Crystal record: CaMgRh2C2 (Fmmm)

This crystal was derived from CaRhN (P42/mmc) by replacing 50% of the Ca by Mg in an ordered pattern, then replacing N by C.

The geometry is from PBEsol (our DFT code, 420 eV cutoff) under symmetry constraints. Values from the hybrid HISS (our DFT code), the machine-learned potential SevenNet-l3i5 and r2SCAN (our DFT code) follow a separate relaxation.

Computing times, on virtual CPUs of a shared AMD EPYC server
Method | k-points | One run
PBEsol (our DFT code) | 7×7×7 | 66 s on 1 CPU
r2SCAN (our DFT code) | 7×7×7 | 53 s on 1 CPU
MS-PBEl (VASP) | 7×7×7 | not given
HISS (our DFT code) | 7×7×7 | 2.2 min on 8 CPUs
SevenNet-l3i5 | n/a | under 1 s on 1 CPU
One run is the wall time to compute the 12-atom cell from scratch, at fixed geometry with those k-points, plus any analysis of its bands, orbitals and charges, which differs between methods.

A machine-learned potential finds that this structure, once disturbed, distorts and gains at least 87 meV per atom. The formation energy's elemental references include diamond-cubic C. HISS tends to make a metal's bands too wide and its moments too large, so a GGA is often nearer to measurement. HISS is a doubly range-separated hybrid on PBE, with exact exchange only at middle range. The density of states is a broadened average over interpolated bands, and can be 20% or more from the value at the Fermi level itself.

data_CaMgRh2C2
_symmetry_space_group_name_H-M 'Fmmm'
_symmetry_Int_Tables_number 69
_cell_length_a 7.612
_cell_length_b 7.619
_cell_length_c 12.063
_cell_angle_alpha 90
_cell_angle_beta 90
_cell_angle_gamma 90
loop_
_atom_site_label
_atom_site_fract_x
_atom_site_fract_y
_atom_site_fract_z
C1 0.25 0 0.25
C2 0 0.2684 0
Mg1 0 0 0.3758
Ca1 0 0 0.1242
Rh1 0.25 0.25 0.25
Rh2 0.25 0.25 0

Method | Formation energy (eV/atom) | Volume per atom (Å³) | Density of states within 0.4 eV of E_F (states/eV per atom) | Highest phonon at Γ (cm⁻¹)
PBEsol | 0.127 | 14.57 | 0.39 | 878
HISS | n/a | 14.65 | 0.20 | n/a
SevenNet-l3i5 | 0.061 | 14.79 | n/a | 906
r2SCAN | 0.027 | 14.86 | 0.34 | 853

It has no band gap in PBEsol. It has none in HISS either.

At 0 K, PBEsol finds it unstable against strain. In PBEsol it is unstable against its elements.